Relaxed structures: InGaTe2

In InGaTe2, every Te atom was replaced by S or Se. Each began in the structure of InGaTe2, and the atoms and the lattice relaxed within its symmetry.

InGaTe2 (I4/mcm), relaxed in vdW-DF-cx (VASP):
{"group": "I4/mcm", "cell": {"a": 8.278, "c": 6.726}, "sites": [["Ga", "4b", 0, 0.5, 0.25], ["In", "4a", 0, 0, 0.25], ["Te", "8h", 0.1771, 0.3229, 0.5]]}

InGaS2 (I4/mcm), unstable to distortion according to a learned potential, relaxed in vdW-DF-cx (VASP):
{"group": "I4/mcm", "cell": {"a": 7.665, "c": 6.096}, "sites": [["Ga", "4b", 0, 0.5, 0.25], ["In", "4a", 0, 0, 0.25], ["S", "8h", 0.1603, 0.3397, 0.5]]}

InGaS2 (I4/mcm), unstable to distortion according to a learned potential, relaxed in HSE06 (VASP):
{"group": "I4/mcm", "cell": {"a": 7.859, "c": 6.123}, "sites": [["Ga", "4b", 0, 0.5, 0.25], ["In", "4a", 0, 0, 0.25], ["S", "8h", 0.1545, 0.3455, 0.5]]}

InGaS2 (I4/mcm), unstable to distortion according to a learned potential, relaxed in LDA (CP2K):
{"group": "I4/mcm", "cell": {"a": 7.566, "c": 6.018}, "sites": [["Ga", "4b", 0, 0.5, 0.25], ["In", "4a", 0, 0, 0.25], ["S", "8h", 0.1614, 0.3386, 0.5]]}

InGaSe2 (I4/mcm), unstable to distortion according to a learned potential, relaxed in vdW-DF-cx (VASP):
{"group": "I4/mcm", "cell": {"a": 7.91, "c": 6.323}, "sites": [["Ga", "4b", 0, 0.5, 0.25], ["In", "4a", 0, 0, 0.25], ["Se", "8h", 0.1673, 0.3327, 0.5]]}

InGaSe2 (I4/mcm), held on the lattice of InGaTe2, relaxed in r2SCAN (our DFT code):
{"group": "I4/mcm", "cell": {"a": 8.54, "c": 6.785}, "sites": [["Ga", "4b", 0, 0.5, 0.25], ["In", "4a", 0, 0, 0.25], ["Se", "8h", 0.1496, 0.3504, 0.5]]}

InGaSe2 (I4/mcm), held on the lattice of InGaTe2, relaxed in PBEsol (our DFT code):
{"group": "I4/mcm", "cell": {"a": 8.264, "c": 6.678}, "sites": [["Ga", "4b", 0, 0.5, 0.25], ["In", "4a", 0, 0, 0.25], ["Se", "8h", 0.156, 0.344, 0.5]]}

InGaSe2 (I4/mcm), held on the lattice of InGaTe2, relaxed in vdW-DF-cx (VASP):
{"group": "I4/mcm", "cell": {"a": 8.278, "c": 6.725}, "sites": [["Ga", "4b", 0, 0.5, 0.25], ["In", "4a", 0, 0, 0.25], ["Se", "8h", 0.1567, 0.3433, 0.5]]}

InGaSe2 (I4/mcm), held on the lattice of InGaTe2, relaxed in HSE06 (VASP):
{"group": "I4/mcm", "cell": {"a": 8.503, "c": 6.79}, "sites": [["Ga", "4b", 0, 0.5, 0.25], ["In", "4a", 0, 0, 0.25], ["Se", "8h", 0.1497, 0.3503, 0.5]]}

InGaSe2 (I4/mcm), held on the lattice of InGaTe2, relaxed in LDA (CP2K):
{"group": "I4/mcm", "cell": {"a": 8.229, "c": 6.649}, "sites": [["Ga", "4b", 0, 0.5, 0.25], ["In", "4a", 0, 0, 0.25], ["Se", "8h", 0.1563, 0.3437, 0.5]]}
